Al3InAsBi3 (Pmm2)

Al3InAsBi3 was built from Ga4AsSb3 (Pmm2; itself made from GaSb by substitution) by replacing Ga by Al, then replacing Sb by Bi, then replacing 25% of the Al by In in an ordered pattern.

Method
We optimised the atoms and lattice with plane-wave r2SCAN in our DFT code, keeping the symmetry. For comparison we relaxed it with the hybrid HSE06 (our DFT code) and PBEsol (our DFT code).

Computing times, on virtual CPUs of a shared AMD EPYC server
Method | k-points | One run
r2SCAN (our DFT code) | 9×5×6 | 2.7 min on 1 CPU
PBEsol (our DFT code) | 9×5×6 | 1.7 min on 1 CPU
HSE06 (our DFT code) | 9×5×6 | 72 s on 8 CPUs
One run is the wall time to compute the 8-atom cell from scratch, at fixed geometry with those k-points, plus any analysis of its bands, orbitals and charges, which differs between methods.

Spin-orbit coupling is left out of the properties listed below, though the crystal holds Bi.

Structure
The crystal is orthorhombic (Pmm2). Its primitive cell in JSON:
{"lattice_angstrom": [[4.4605, 0.0, 0.0], [0.0, 8.8649, 0.0], [0.0, 0.0, 6.301]], "species": ["In", "Al", "Al", "Al", "As", "Bi", "Bi", "Bi"], "fractional": [[0.0, 0.0, 0.0338], [0.5, 0.7649, 0.4883], [0.0, 0.5, 0.9902], [0.5, 0.2351, 0.4883], [0.5, 0.0, 0.2733], [0.0, 0.7501, 0.7403], [0.5, 0.5, 0.2457], [0.0, 0.2499, 0.7403]]}

Properties
Band gap (eV): r2SCAN gives 0.00, HSE06 gives 0.16, PBEsol gives 0.00
Formation energy (eV/atom): r2SCAN gives −0.123, HSE06 gives −0.133, PBEsol gives 0.009
Volume per atom (Å³): r2SCAN gives 31.14, HSE06 gives 30.98, PBEsol gives 30.87
Bulk modulus (GPa): PBEsol gives 46

It has no band gap in r2SCAN. N12 in the program VASP disagrees on the formation energy, giving 0.131 eV/atom.

Stability
At 0 K, r2SCAN finds no imaginary vibration at the zone centre. Its r2SCAN energy of mixing from Al4AsBi3 and In4AsBi3 in the Pmm2 structure is +6 meV/atom.